Relaxed structures: Ba2SnO4

Biaxial strain was applied to Ba2SnO4 in the (001) plane. Positive strain is tensile. The atoms and the rest of the lattice relaxed, so that the only stress is the imposed one.

Ba2SnO4 (I4/mmm), -1.5% biaxial strain in the (001) plane, relaxed in PBEsol (VASP):
{"group": "I4/mmm", "cell": {"a": 4.101, "c": 13.413}, "sites": [["Ba", "4e", 0, 0, 0.3534], ["O", "4c", 0, 0.5, 0], ["O", "4e", 0, 0, 0.1558], ["Sn", "2a", 0, 0, 0]]}

Ba2SnO4 (I4/mmm), +1.5% biaxial strain in the (001) plane, relaxed in PBEsol (VASP):
{"group": "I4/mmm", "cell": {"a": 4.226, "c": 13.138}, "sites": [["Ba", "4e", 0, 0, 0.3552], ["O", "4c", 0, 0.5, 0], ["O", "4e", 0, 0, 0.1566], ["Sn", "2a", 0, 0, 0]]}

Ba2SnO4 (I4/mmm), +3% biaxial strain in the (001) plane, relaxed in PBEsol (VASP):
{"group": "I4/mmm", "cell": {"a": 4.288, "c": 13.013}, "sites": [["Ba", "4e", 0, 0, 0.3562], ["O", "4c", 0, 0.5, 0], ["O", "4e", 0, 0, 0.157], ["Sn", "2a", 0, 0, 0]]}

Ba2SnO4 (I4/mmm), +3% biaxial strain in the (001) plane, other dimensions held, relaxed in PBEsol (VASP):
{"group": "I4/mmm", "cell": {"a": 4.288, "c": 13.272}, "sites": [["Ba", "4e", 0, 0, 0.3562], ["O", "4c", 0, 0.5, 0], ["O", "4e", 0, 0, 0.1554], ["Sn", "2a", 0, 0, 0]]}
